Relaxed structures: Fe4PtNi

Biaxial strain was applied to Fe4PtNi in the (001) plane. Positive strain is tensile. Indices refer to the conventional cell of the ordered crystal (Cmmm). On the tetragonal axes of the simpler crystal in which Ni and Pt aren't told apart, (001) is of the type {110}. The atoms and the rest of the lattice relaxed, so that the only stress is the imposed one.

Fe4PtNi (Cmmm), -1.6% biaxial strain in the (001) plane, spin-polarized, relaxed in PBEsol (VASP):
{"group": "Cmmm", "cell": {"a": 3.495, "b": 11.053, "c": 3.659}, "sites": [["Fe", "4i", 0, 0.3334, 0], ["Fe", "4j", 0, 0.1679, 0.5], ["Ni", "2a", 0, 0, 0], ["Pt", "2c", 0, 0.5, 0.5]]}

Fe4PtNi (Cmmm), -0.8% biaxial strain in the (001) plane, spin-polarized, relaxed in PBEsol (VASP):
{"group": "Cmmm", "cell": {"a": 3.523, "b": 11.143, "c": 3.613}, "sites": [["Fe", "4i", 0, 0.3332, 0], ["Fe", "4j", 0, 0.1675, 0.5], ["Ni", "2a", 0, 0, 0], ["Pt", "2c", 0, 0.5, 0.5]]}

Fe4PtNi (Cmmm), +0.8% biaxial strain in the (001) plane, spin-polarized, relaxed in PBEsol (VASP):
{"group": "Cmmm", "cell": {"a": 3.58, "b": 11.323, "c": 3.522}, "sites": [["Fe", "4i", 0, 0.3327, 0], ["Fe", "4j", 0, 0.1669, 0.5], ["Ni", "2a", 0, 0, 0], ["Pt", "2c", 0, 0.5, 0.5]]}

Fe4PtNi (Cmmm), +1.6% biaxial strain in the (001) plane, spin-polarized, relaxed in PBEsol (VASP):
{"group": "Cmmm", "cell": {"a": 3.609, "b": 11.412, "c": 3.476}, "sites": [["Fe", "4i", 0, 0.3324, 0], ["Fe", "4j", 0, 0.1667, 0.5], ["Ni", "2a", 0, 0, 0], ["Pt", "2c", 0, 0.5, 0.5]]}

Fe4PtNi (Cmmm), +1.6% biaxial strain in the (001) plane, other dimensions held, spin-polarized, relaxed in PBEsol (VASP):
{"group": "Cmmm", "cell": {"a": 3.609, "b": 11.412, "c": 3.568}, "sites": [["Fe", "4i", 0, 0.3331, 0], ["Fe", "4j", 0, 0.1666, 0.5], ["Ni", "2a", 0, 0, 0], ["Pt", "2c", 0, 0.5, 0.5]]}
